Relaxed structures: Ca2ScPd3

Films of Ca2ScPd3 were cut with (110) or (101) faces. Each has the bulk's composition, and bare surfaces. Indices refer to the conventional cell of the ordered crystal (P4/mmm). The in-plane lattice was held at the bulk's, and all atoms relaxed.

Ca2ScPd3 (P4/mmm), relaxed in PBEsol:
{"group": "P4/mmm", "cell": {"a": 3.35, "c": 10.536}, "sites": [["Ca", "2g", 0, 0, 0.3298], ["Pd", "1d", 0.5, 0.5, 0.5], ["Pd", "2h", 0.5, 0.5, 0.1403], ["Sc", "1a", 0, 0, 0]]}

Ca2ScPd3 (P4/mmm), relaxed in r2SCAN+SOC:
{"group": "P4/mmm", "cell": {"a": 3.386, "c": 10.603}, "sites": [["Ca", "2g", 0, 0, 0.3301], ["Pd", "1d", 0.5, 0.5, 0.5], ["Pd", "2h", 0.5, 0.5, 0.1402], ["Sc", "1a", 0, 0, 0]]}

The (110) surface of Ca2ScPd3 (P4/mmm), 9.5 Å film, relaxed in r2SCAN:
24
Lattice="10.6029 0 0 0 4.7897 0 0 0 20.1056" pbc="T T F"
Ca 3.461 2.395 6.169
Ca 7.142 2.395 6.169
Pd 5.301 0 6.621
Sc 0 2.395 6.642
Pd 1.467 0 6.761
Pd 9.136 0 6.761
Pd 5.301 2.395 8.498
Pd 1.559 2.395 8.793
Pd 9.043 2.395 8.793
Ca 3.532 0 8.857
Ca 7.071 0 8.857
Sc 0 0 8.965
Sc 0 2.395 11.14
Ca 3.532 2.395 11.248
Ca 7.071 2.395 11.248
Pd 1.559 0 11.313
Pd 9.043 0 11.313
Pd 5.301 0 11.608
Pd 1.467 2.395 13.345
Pd 9.136 2.395 13.345
Sc 0 0 13.464
Pd 5.301 2.395 13.485
Ca 3.461 0 13.936
Ca 7.142 0 13.936

The (110) surface of Ca2ScPd3 (P4/mmm), 9.5 Å film, relaxed in PBEsol:
24
Lattice="10.5359 0 0 0 4.7372 0 0 0 20.1056" pbc="T T F"
Ca 3.437 2.369 6.208
Ca 7.099 2.369 6.208
Pd 5.268 0 6.673
Sc 0 2.369 6.651
Pd 1.461 0 6.791
Pd 9.075 0 6.791
Pd 5.268 2.369 8.503
Pd 1.546 2.369 8.792
Pd 8.99 2.369 8.792
Ca 3.508 0 8.879
Ca 7.028 0 8.879
Sc 0 0 8.978
Sc 0 2.369 11.128
Ca 3.508 2.369 11.227
Ca 7.028 2.369 11.227
Pd 1.546 0 11.313
Pd 8.99 0 11.313
Pd 5.268 0 11.603
Pd 1.461 2.369 13.314
Pd 9.075 2.369 13.314
Pd 5.268 2.369 13.433
Sc 0 0 13.455
Ca 3.437 0 13.897
Ca 7.099 0 13.897

The (110) surface of Ca2ScPd3 (P4/mmm), 9.5 Å film, relaxed in r2SCAN+SOC:
24
Lattice="10.6032 0 0 0 4.7891 0 0 0 20.1056" pbc="T T F"
Ca 3.46 2.395 6.169
Ca 7.143 2.395 6.169
Pd 5.302 0 6.623
Sc 0 2.395 6.641
Pd 1.467 0 6.761
Pd 9.137 0 6.761
Pd 5.302 2.395 8.495
Pd 1.559 2.395 8.792
Pd 9.044 2.395 8.792
Ca 3.532 0 8.858
Ca 7.071 0 8.858
Sc 0 0 8.966
Sc 0 2.395 11.14
Ca 3.532 2.395 11.247
Ca 7.071 2.395 11.247
Pd 1.559 0 11.314
Pd 9.044 0 11.314
Pd 5.302 0 11.611
Pd 1.467 2.395 13.345
Pd 9.137 2.395 13.345
Sc 0 0 13.465
Pd 5.302 2.395 13.483
Ca 3.46 0 13.937
Ca 7.143 0 13.937

The (101) surface of Ca2ScPd3 (P4/mmm), 9.6 Å film, relaxed in r2SCAN:
18
Lattice="11.1307 0 0 0 3.3868 0 0 0 21.6809" pbc="T T F"
Pd 0.437 1.693 6.596
Ca 6.371 0 6.693
Sc 9.885 0 7.64
Pd 4.661 1.693 8.148
Ca 2.284 0 8.229
Pd 7.967 1.693 8.73
Pd 10.898 1.693 9.494
Ca 5.795 0 10.154
Sc 9.087 0 10.84
Pd 3.522 1.693 10.84
Ca 1.249 0 11.527
Pd 7.277 1.693 12.187
Pd 10.208 1.693 12.951
Ca 4.76 0 13.452
Pd 2.383 1.693 13.533
Sc 8.29 0 14.041
Ca 0.673 0 14.988
Pd 6.607 1.693 15.085

The (101) surface of Ca2ScPd3 (P4/mmm), 9.6 Å film, relaxed in PBEsol:
18
Lattice="11.0556 0 0 0 3.3497 0 0 0 21.6809" pbc="T T F"
Pd 0.425 1.675 6.64
Ca 6.321 0 6.739
Sc 9.787 0 7.649
Pd 4.64 1.675 8.196
Ca 2.263 0 8.253
Pd 7.892 1.675 8.767
Pd 10.806 1.675 9.485
Ca 5.764 0 10.186
Sc 9.026 0 10.84
Pd 3.498 1.675 10.84
Ca 1.232 0 11.495
Pd 7.246 1.675 12.196
Pd 10.16 1.675 12.914
Ca 4.734 0 13.428
Pd 2.356 1.675 13.485
Sc 8.265 0 14.032
Ca 0.676 0 14.942
Pd 6.571 1.675 15.041

The (101) surface of Ca2ScPd3 (P4/mmm), 9.6 Å film, relaxed in r2SCAN+SOC:
18
Lattice="11.1308 0 0 0 3.3864 0 0 0 21.6809" pbc="T T F"
Pd 0.436 1.693 6.596
Ca 6.37 0 6.693
Sc 9.882 0 7.639
Ca 2.284 0 8.227
Pd 4.662 1.693 8.152
Pd 7.965 1.693 8.731
Pd 10.897 1.693 9.492
Ca 5.796 0 10.157
Sc 9.088 0 10.84
Pd 3.522 1.693 10.84
Ca 1.249 0 11.524
Pd 7.278 1.693 12.189
Pd 10.21 1.693 12.95
Ca 4.76 0 13.454
Pd 2.382 1.693 13.529
Sc 8.293 0 14.042
Ca 0.675 0 14.988
Pd 6.608 1.693 15.085
